Crystal record: Mn4Be3S6Se (R3m)

Mn4Be3S6Se was derived from Cd4Hg3S6Se (R3m; itself made from CdS by substitution) by replacing Hg by Be, then replacing Cd by Mn.

Method
Structure relaxed by r2SCAN in the program VASP. Relaxed separately: PBEsol (VASP) and the machine-learned potential PET-OMat-S.

Computing times, on virtual CPUs of a shared AMD EPYC server
Method | k-points | One run
r2SCAN (VASP) | 10×10×10 | 38 min on 16 CPUs
PBEsol (VASP) | 10×10×10 | 18 min on 16 CPUs
PET-OMat-S | n/a | under 1 s on 1 CPU
One run is the wall time to compute the 14-atom cell from scratch, at fixed geometry with those k-points, plus any analysis of its bands, orbitals and charges, which differs between methods.

The formation energy's elemental references include antiferromagnetic fcc Mn and the S8 molecule. The density of states is a broadened average over interpolated bands, and can be 20% or more from the value at the Fermi level itself. The spins were started parallel, and another order may lie lower.

Structure
data_Mn4Be3S6Se
_symmetry_space_group_name_H-M 'R3m'
_symmetry_Int_Tables_number 160
_cell_length_a 3.744
_cell_length_b 3.744
_cell_length_c 66.438
_cell_angle_alpha 90
_cell_angle_beta 90
_cell_angle_gamma 120
loop_
_atom_site_label
_atom_site_fract_x
_atom_site_fract_y
_atom_site_fract_z
S1 0 0 0.9675
S2 0 0 0.2488
S3 0 0 0.5302
S4 0 0 0.8226
S5 0 0 0.1045
S6 0 0 0.6858
Se1 0 0 0.3949
Mn1 0 0 0.0038
Mn2 0 0 0.2852
Mn3 0 0 0.5665
Mn4 0 0 0.1407
Be1 0 0 0.854
Be2 0 0 0.4283
Be3 0 0 0.7172

Properties
Property | r2SCAN | PBEsol | PET-OMat-S
Band gap (eV) | 0.55 | 0.00 | n/a
Formation energy (eV/atom) | −1.011 | −0.587 | −0.664
Spin moment per atom (μB) | 1.43 | 1.32 | n/a
Volume per atom (Å³) | 19.21 | 17.94 | 19.07
Bulk modulus (GPa) | n/a | n/a | 54
Density of states within 0.4 eV of E_F (states/eV per atom) | n/a | 0.43 | n/a

In r2SCAN the valence edge is mainly S p and Mn d; the conduction edge is mainly Mn d.

Stability
At 0 K, PET-OMat-S finds no imaginary vibration in a supercell of 56 atoms.